Orthorhombic WGeSi from first principles

The starting structure is that of WSi2 (I4/mmm), with 1/2 of the Si replaced by Ge in one ordered arrangement.

Method
PBE: plane-wave DFT (GPAW), gave the structure
MACE-MPA-0: machine-learned potential, relaxed for itself
r2SCAN: meta-GGA DFT (VASP), at the PBE geometry

Computing times, on virtual CPUs of a shared server
Method | k-points | One run
PBE (GPAW) | 8×8×8 | 2.8 min on 4 CPUs
r2SCAN (VASP) | 8×8×8 | not given
MACE-MPA-0 | n/a | under 1 s on 1 CPU
One run is the wall time to compute the 9-atom cell from scratch, at fixed geometry with those k-points, plus any analysis of its bands, orbitals and charges, which differs between methods.

The density of states is a broadened average over interpolated bands, and can be 20% or more from the value at the Fermi level itself.

Structure
data_WGeSi
_symmetry_space_group_name_H-M 'Fmm2'
_symmetry_Int_Tables_number 42
_cell_length_a 4.651
_cell_length_b 13.962
_cell_length_c 8.07
_cell_angle_alpha 90
_cell_angle_beta 90
_cell_angle_gamma 90
loop_
_atom_site_label
_atom_site_fract_x
_atom_site_fract_y
_atom_site_fract_z
Si1 0 0 0.6616
Si2 0 0.3362 0.3381
Ge1 0 0 0.3332
Ge2 0 0.1693 0.1662
W1 0 0 0.9952
W2 0 0.3336 0.0007

Properties
Property | PBE | MACE-MPA-0 | r2SCAN
Formation energy (eV/atom) | −0.107 | −0.134 | n/a
Volume per atom (Å³) | 14.56 | 14.37 | n/a
Bulk modulus (GPa) | n/a | 227 | n/a
Density of states at E_F (states/eV per atom) | 0.17 | n/a | 0.11

It has no band gap in PBE, and the states at the Fermi level are mainly W d.

Stability
At 0 K, MACE-MPA-0 finds no imaginary vibration in a supercell of 72 atoms.